Relaxed structures: MoPt2Si3

In MoPt2Si3, one Pt atom in 8 (10-fold site) was replaced by Co, Ni or Cu. All runs used one cell of 24 atoms, in which the atoms and the lattice relaxed.

MoPt2Si3 (Pmc21), relaxed in r2SCAN+rVV10:
{"group": "Pmc2_1", "cell": {"a": 3.478, "b": 9.182, "c": 5.489}, "sites": [["Mo", "2a", 0, 0.1051, 0.9996], ["Pt", "2a", 0, 0.2148, 0.5002], ["Pt", "2b", 0.5, 0.47, 0.5005], ["Si", "2a", 0, 0.3734, 0.844], ["Si", "2b", 0.5, 0.0651, 0.6718], ["Si", "2b", 0.5, 0.2783, 0.1833]]}

MoPt2Si3 (Pmc21), relaxed in HISS:
{"group": "Pmc2_1", "cell": {"a": 3.453, "b": 9.125, "c": 5.469}, "sites": [["Mo", "2a", 0, 0.1046, 0], ["Pt", "2a", 0, 0.2144, 0.5007], ["Pt", "2b", 0.5, 0.4698, 0.4997], ["Si", "2a", 0, 0.3726, 0.844], ["Si", "2b", 0.5, 0.0647, 0.6735], ["Si", "2b", 0.5, 0.2777, 0.1816]]}

Co substituting for Pt (10-fold site) in MoPt2Si3 (Pmc21), 1 in 8, relaxed in r2SCAN:
24
Lattice="3.4696 0.0118 5.464 -3.4696 0.0118 5.464 0 -9.1607 -0.0197" pbc="T T T"
Mo 0.004 -8.193 -0.01
Si 0.08 -3.468 1.899
Pt 0.032 -7.166 2.712
Pt -1.735 -4.835 2.725
Co 1.735 -4.818 2.722
Mo 0.005 -0.947 2.735
Si -1.735 -8.536 3.65
Si 1.735 -8.572 3.677
Si 1.735 -2.642 3.653
Si -1.735 -2.541 3.723
Si 0.017 -5.701 4.564
Pt 1.735 -4.308 5.417
Mo -0.004 -8.182 5.454
Pt -1.735 -4.301 5.501
Pt 0.014 -1.965 5.47
Pt 3.455 -1.965 5.47
Si -1.735 -0.598 6.392
Si 1.735 -0.585 6.409
Si 1.735 -6.589 6.452
Si -1.735 -6.529 6.484
Si -0.08 -3.456 7.363
Pt -0.032 -7.154 8.176
Mo -0.005 -0.935 8.199
Si -0.017 -5.689 10.028

Co substituting for Pt (10-fold site) in MoPt2Si3 (Pmc21), 1 in 8, relaxed in PBEsol:
24
Lattice="3.4701 0.0134 5.4325 -3.4701 0.0134 5.4325 0 -9.0972 -0.0224" pbc="T T T"
Si 0.081 -3.459 1.883
Pt 0.032 -7.125 2.683
Pt -1.735 -4.823 2.729
Co 1.735 -4.811 2.729
Mo 0.005 -0.942 2.715
Si -1.735 -8.479 3.627
Si 1.735 -2.617 3.636
Si 1.735 -8.519 3.657
Si -1.735 -2.516 3.698
Si 0.026 -5.643 4.522
Mo -3.465 -8.121 5.416
Mo -0.006 -8.121 5.416
Pt 1.735 -4.252 5.416
Pt 0.016 -1.941 5.428
Pt 3.454 -1.941 5.428
Pt -1.735 -4.247 5.483
Si -1.735 -6.482 6.441
Si 1.735 -6.547 6.408
Si -1.735 -0.586 6.357
Si 1.735 -0.571 6.375
Si -0.081 -3.446 7.316
Pt -0.032 -7.112 8.116
Mo -0.005 -0.929 8.148
Si -0.026 -5.629 9.955

Co substituting for Pt (10-fold site) in MoPt2Si3 (Pmc21), 1 in 8, relaxed in r2SCAN+rVV10:
24
Lattice="3.4642 0.0121 5.4498 -3.4642 0.0121 5.4498 0 -9.135 -0.0203" pbc="T T T"
Mo 0.005 -8.17 -0.012
Si 0.08 -3.462 1.894
Pt 0.033 -7.145 2.702
Pt -1.732 -4.827 2.724
Co 1.732 -4.811 2.721
Mo 0.005 -0.944 2.727
Si -1.732 -8.511 3.638
Si 1.732 -2.634 3.643
Si 1.732 -8.548 3.667
Si -1.732 -2.533 3.711
Si 0.019 -5.68 4.55
Mo -0.005 -8.158 5.438
Pt 1.732 -4.29 5.411
Pt -1.732 -4.282 5.491
Pt 0.015 -1.959 5.453
Pt 3.449 -1.959 5.453
Si 1.732 -6.57 6.432
Si -1.732 -0.596 6.375
Si 1.732 -0.582 6.392
Si -1.732 -6.509 6.465
Si -0.08 -3.45 7.344
Pt -0.033 -7.133 8.152
Mo -0.005 -0.932 8.177
Si -0.019 -5.668 10

Co substituting for Pt (10-fold site) in MoPt2Si3 (Pmc21), 1 in 8, relaxed in HSE06:
24
Lattice="3.4521 0.0131 5.4496 -3.4521 0.0131 5.4496 0 -9.1136 -0.0219" pbc="T T T"
Mo 0.004 -8.156 -0.012
Si 0.08 -3.451 1.892
Pt 0.044 -7.129 2.701
Pt -1.726 -4.822 2.72
Co 1.726 -4.795 2.714
Mo 0.005 -0.936 2.729
Si -1.726 -8.487 3.642
Si 1.726 -2.622 3.636
Si 1.726 -8.539 3.681
Si -1.726 -2.522 3.7
Si 0.018 -5.672 4.55
Mo -0.004 -8.143 5.438
Pt 1.726 -4.278 5.406
Pt -1.726 -4.269 5.484
Pt 0.013 -1.949 5.454
Pt 3.439 -1.949 5.454
Si 1.726 -6.561 6.432
Si -1.726 -6.498 6.449
Si -1.726 -0.587 6.386
Si 1.726 -0.577 6.403
Si -0.08 -3.437 7.342
Pt -0.044 -7.116 8.151
Mo -0.005 -0.923 8.178
Si -0.018 -5.659 10

Co substituting for Pt (10-fold site) in MoPt2Si3 (Pmc21), 1 in 8, relaxed in HISS:
24
Lattice="3.4329 0.0126 5.4342 -3.4329 0.0126 5.4342 0 -9.0845 -0.0211" pbc="T T T"
Mo 0.004 -8.134 -0.009
Si 0.08 -3.434 1.89
Pt 0.051 -7.102 2.697
Pt -1.716 -4.805 2.708
Mo 0.005 -0.929 2.723
Si -1.716 -8.454 3.629
Si 1.716 -2.616 3.62
Si 1.716 -8.515 3.676
Si -1.716 -2.516 3.683
Si 0.016 -5.663 4.546
Mo -0.004 -8.122 5.425
Pt 1.716 -4.27 5.384
Pt 0.014 -1.946 5.441
Pt 3.419 -1.946 5.441
Pt -1.716 -4.258 5.464
Si -1.716 -6.478 6.421
Si 1.716 -6.541 6.414
Si -1.716 -0.588 6.37
Si 1.716 -0.577 6.388
Si -0.08 -3.421 7.325
Pt -0.051 -7.089 8.131
Co -1.716 -4.758 8.134
Mo -0.005 -0.917 8.157
Si -0.016 -5.65 9.98

Ni substituting for Pt (10-fold site) in MoPt2Si3 (Pmc21), 1 in 8, relaxed in r2SCAN:
24
Lattice="3.4698 0.0053 5.476 -3.4698 0.0053 5.476 0 -9.1624 -0.0089" pbc="T T T"
Si 0.057 -3.457 1.89
Pt 0.035 -7.162 2.731
Ni 1.735 -4.852 2.74
Pt -1.735 -4.842 2.742
Mo 0.007 -0.961 2.733
Si 1.735 -8.576 3.689
Si -1.735 -8.539 3.657
Si 1.735 -2.618 3.691
Si -1.735 -2.544 3.741
Si 0.001 -5.719 4.605
Pt 1.735 -4.311 5.421
Mo -3.466 -8.187 5.47
Mo -0.004 -8.187 5.47
Pt -1.735 -4.298 5.543
Pt 0.009 -1.972 5.477
Pt 3.461 -1.972 5.477
Si -1.735 -0.595 6.404
Si 1.735 -0.593 6.418
Si -1.735 -6.563 6.491
Si 1.735 -6.6 6.479
Si -0.057 -3.451 7.366
Pt -0.035 -7.157 8.207
Mo -0.007 -0.956 8.209
Si -0.001 -5.714 10.081

Ni substituting for Pt (10-fold site) in MoPt2Si3 (Pmc21), 1 in 8, relaxed in PBEsol:
24
Lattice="3.4705 0.0066 5.4451 -3.4705 0.0066 5.4451 0 -9.098 -0.0109" pbc="T T T"
Si 0.056 -3.446 1.876
Pt 0.032 -7.121 2.703
Pt -1.735 -4.828 2.744
Ni 1.735 -4.843 2.748
Mo 0.008 -0.954 2.713
Si -1.735 -8.485 3.638
Si 1.735 -8.52 3.669
Si 1.735 -2.59 3.67
Si -1.735 -2.519 3.716
Si 0.005 -5.664 4.568
Mo -3.465 -8.127 5.433
Mo -0.005 -8.127 5.433
Pt 1.735 -4.257 5.414
Pt 0.009 -1.949 5.436
Pt 3.461 -1.949 5.436
Pt -1.735 -4.245 5.527
Si 1.735 -6.558 6.435
Si -1.735 -0.584 6.371
Si 1.735 -0.582 6.385
Si -1.735 -6.517 6.452
Si -0.056 -3.44 7.321
Pt -0.032 -7.115 8.148
Mo -0.008 -0.948 8.159
Si -0.005 -5.657 10.013

Ni substituting for Pt (10-fold site) in MoPt2Si3 (Pmc21), 1 in 8, relaxed in r2SCAN+rVV10:
24
Lattice="3.4646 0.0056 5.4613 -3.4646 0.0056 5.4613 0 -9.1356 -0.0094" pbc="T T T"
Si 0.057 -3.451 1.886
Pt 0.034 -7.141 2.72
Pt -1.732 -4.833 2.74
Ni 1.732 -4.845 2.74
Mo 0.007 -0.958 2.725
Si -1.732 -8.513 3.646
Si 1.732 -8.55 3.678
Si 1.732 -2.61 3.679
Si -1.732 -2.536 3.729
Si 0.002 -5.698 4.591
Pt 1.732 -4.292 5.413
Mo -3.46 -8.163 5.454
Mo -0.004 -8.163 5.454
Pt -1.732 -4.279 5.533
Pt 0.009 -1.967 5.46
Pt 3.455 -1.967 5.46
Si -1.732 -0.593 6.386
Si 1.732 -0.592 6.401
Si 1.732 -6.58 6.458
Si -1.732 -6.543 6.472
Si -0.057 -3.445 7.347
Pt -0.034 -7.135 8.182
Mo -0.007 -0.952 8.187
Si -0.002 -5.693 10.053

Ni substituting for Pt (10-fold site) in MoPt2Si3 (Pmc21), 1 in 8, relaxed in HSE06:
24
Lattice="3.4542 0.0069 5.4608 -3.4542 0.0069 5.4608 0 -9.1128 -0.0115" pbc="T T T"
Si 0.056 -3.441 1.879
Pt 0.046 -7.129 2.718
Pt -1.727 -4.829 2.739
Ni 1.727 -4.838 2.738
Mo 0.007 -0.956 2.725
Si -1.727 -8.487 3.646
Si 1.727 -8.543 3.688
Si 1.727 -2.591 3.682
Si -1.727 -2.523 3.723
Si 0.004 -5.685 4.585
Pt 1.727 -4.272 5.414
Mo -3.45 -8.142 5.451
Mo -0.004 -8.142 5.451
Pt -1.727 -4.262 5.529
Pt 0.007 -1.953 5.46
Pt 3.447 -1.953 5.46
Si -1.727 -0.58 6.396
Si 1.727 -0.585 6.408
Si 1.727 -6.571 6.46
Si -1.727 -6.531 6.454
Si -0.056 -3.434 7.34
Pt -0.046 -7.122 8.179
Mo -0.007 -0.949 8.186
Si -0.004 -5.678 10.046

Ni substituting for Pt (10-fold site) in MoPt2Si3 (Pmc21), 1 in 8, relaxed in HISS:
24
Lattice="3.4368 0.0072 5.4417 -3.4368 0.0072 5.4417 0 -9.0807 -0.012" pbc="T T T"
Si 0.057 -3.427 1.875
Pt 0.052 -7.102 2.709
Pt -1.718 -4.812 2.728
Ni 1.718 -4.817 2.725
Mo 0.007 -0.951 2.717
Si -1.718 -8.451 3.629
Si 1.718 -8.517 3.679
Si 1.718 -2.585 3.666
Si -1.718 -2.515 3.706
Si 0.006 -5.668 4.57
Mo -3.433 -8.115 5.432
Mo -0.004 -8.115 5.432
Pt 1.718 -4.256 5.396
Pt 0.007 -1.947 5.443
Pt 3.43 -1.947 5.443
Pt -1.718 -4.247 5.506
Si -1.718 -6.504 6.422
Si 1.718 -6.547 6.435
Si -1.718 -0.577 6.375
Si 1.718 -0.584 6.387
Si -0.057 -3.42 7.316
Pt -0.052 -7.095 8.151
Mo -0.007 -0.944 8.159
Si -0.006 -5.661 10.012

Cu substituting for Pt (10-fold site) in MoPt2Si3 (Pmc21), 1 in 8, relaxed in r2SCAN:
24
Lattice="3.4631 -0.0077 5.5033 -3.4631 -0.0077 5.5033 0 -9.1945 0.0128" pbc="T T T"
Si 0.022 -3.44 1.89
Mo 0.006 -0.965 2.748
Pt 0.034 -7.188 2.765
Cu 1.732 -4.951 2.789
Pt -1.732 -4.862 2.767
Si -1.732 -8.573 3.689
Si 1.732 -8.606 3.721
Si 1.732 -2.61 3.729
Si -1.732 -2.564 3.767
Si -0.024 -5.766 4.672
Pt 1.732 -4.341 5.44
Mo -0.003 -8.237 5.509
Pt 0.006 -1.99 5.501
Pt 3.457 -1.99 5.501
Pt -1.732 -4.321 5.606
Si -1.732 -0.604 6.443
Si -1.732 -6.635 6.506
Si 1.732 -6.63 6.522
Si 1.732 -0.609 6.454
Si -0.022 -3.447 7.393
Pt -0.034 -7.196 8.268
Mo -0.006 -0.973 8.252
Si 0.024 -5.773 10.175
Mo 0.003 -8.244 11.013

Cu substituting for Pt (10-fold site) in MoPt2Si3 (Pmc21), 1 in 8, relaxed in PBEsol:
24
Lattice="3.4652 -0.006 5.47 -3.4652 -0.006 5.47 0 -9.1289 0.0101" pbc="T T T"
Si 0.021 -3.43 1.874
Pt 0.031 -7.146 2.734
Mo 0.006 -0.958 2.726
Cu 1.733 -4.936 2.798
Pt -1.733 -4.85 2.768
Si -1.733 -8.52 3.668
Si 1.733 -8.549 3.698
Si 1.733 -2.578 3.706
Si -1.733 -2.539 3.74
Si -0.025 -5.71 4.635
Pt 1.733 -4.287 5.425
Mo -0.003 -8.175 5.469
Pt 0.006 -1.967 5.457
Pt -1.733 -4.266 5.589
Si -1.733 -0.592 6.405
Si 1.733 -0.596 6.415
Si -1.733 -6.588 6.468
Si 1.733 -6.587 6.474
Si -0.021 -3.436 7.344
Pt -0.031 -7.152 8.205
Mo -0.006 -0.964 8.196
Si 0.025 -5.717 10.105
Mo 0.003 -8.181 10.939
Pt -0.006 -1.973 10.927

Cu substituting for Pt (10-fold site) in MoPt2Si3 (Pmc21), 1 in 8, relaxed in r2SCAN+rVV10:
24
Lattice="3.4579 -0.007 5.4881 -3.4579 -0.007 5.4881 0 -9.1672 0.0117" pbc="T T T"
Si 0.023 -3.434 1.885
Mo 0.007 -0.962 2.739
Pt 0.034 -7.167 2.753
Pt -1.729 -4.853 2.765
Cu 1.729 -4.943 2.79
Si 1.729 -8.58 3.709
Si -1.729 -8.548 3.677
Si 1.729 -2.602 3.716
Si -1.729 -2.556 3.755
Si -0.024 -5.744 4.657
Pt 1.729 -4.322 5.431
Mo -0.003 -8.211 5.492
Pt 0.007 -1.984 5.484
Pt 3.451 -1.984 5.484
Pt -1.729 -4.301 5.596
Si -1.729 -0.602 6.424
Si 1.729 -0.606 6.435
Si -1.729 -6.613 6.487
Si 1.729 -6.609 6.5
Si -0.023 -3.441 7.374
Pt -0.034 -7.174 8.242
Mo -0.007 -0.969 8.227
Si 0.024 -5.751 10.145
Mo 0.003 -8.218 10.98

Cu substituting for Pt (10-fold site) in MoPt2Si3 (Pmc21), 1 in 8, relaxed in HSE06:
24
Lattice="3.447 -0.0088 5.4916 -3.447 -0.0088 5.4916 0 -9.1527 0.0147" pbc="T T T"
Si 0.017 -3.424 1.878
Mo 0.007 -0.96 2.743
Pt 0.037 -7.166 2.757
Cu 1.724 -4.954 2.799
Pt -1.724 -4.852 2.767
Si 1.724 -8.576 3.724
Si -1.724 -8.539 3.688
Si 1.724 -2.584 3.724
Si -1.724 -2.545 3.755
Si -0.026 -5.74 4.66
Pt 1.724 -4.308 5.439
Mo -0.002 -8.203 5.496
Pt 0.006 -1.974 5.488
Pt 3.441 -1.974 5.488
Pt -1.724 -4.289 5.597
Si -1.724 -0.593 6.439
Si 1.724 -0.6 6.449
Si -1.724 -6.614 6.479
Si 1.724 -6.608 6.505
Si -0.017 -3.432 7.369
Pt -0.037 -7.175 8.248
Mo -0.007 -0.969 8.235
Si 0.026 -5.749 10.151
Mo 0.002 -8.211 10.988

Cu substituting for Pt (10-fold site) in MoPt2Si3 (Pmc21), 1 in 8, relaxed in HISS:
24
Lattice="3.4303 -0.0096 5.4738 -3.4303 -0.0096 5.4738 0 -9.1217 0.0161" pbc="T T T"
Si 0.019 -3.408 1.875
Mo 0.008 -0.955 2.737
Pt 0.039 -7.141 2.751
Cu 1.715 -4.94 2.788
Pt -1.715 -4.834 2.751
Si -1.715 -8.507 3.677
Si 1.715 -8.548 3.715
Si 1.715 -2.58 3.706
Si -1.715 -2.537 3.74
Si -0.024 -5.725 4.65
Pt 1.715 -4.294 5.421
Mo -0.002 -8.179 5.481
Pt 0.006 -1.97 5.474
Pt 3.424 -1.97 5.474
Pt -1.715 -4.277 5.573
Si -1.715 -0.593 6.419
Si 1.715 -0.6 6.431
Si -1.715 -6.591 6.453
Si 1.715 -6.586 6.48
Si -0.019 -3.418 7.349
Pt -0.039 -7.151 8.225
Mo -0.008 -0.964 8.211
Si 0.024 -5.735 10.123
Mo 0.002 -8.188 10.955
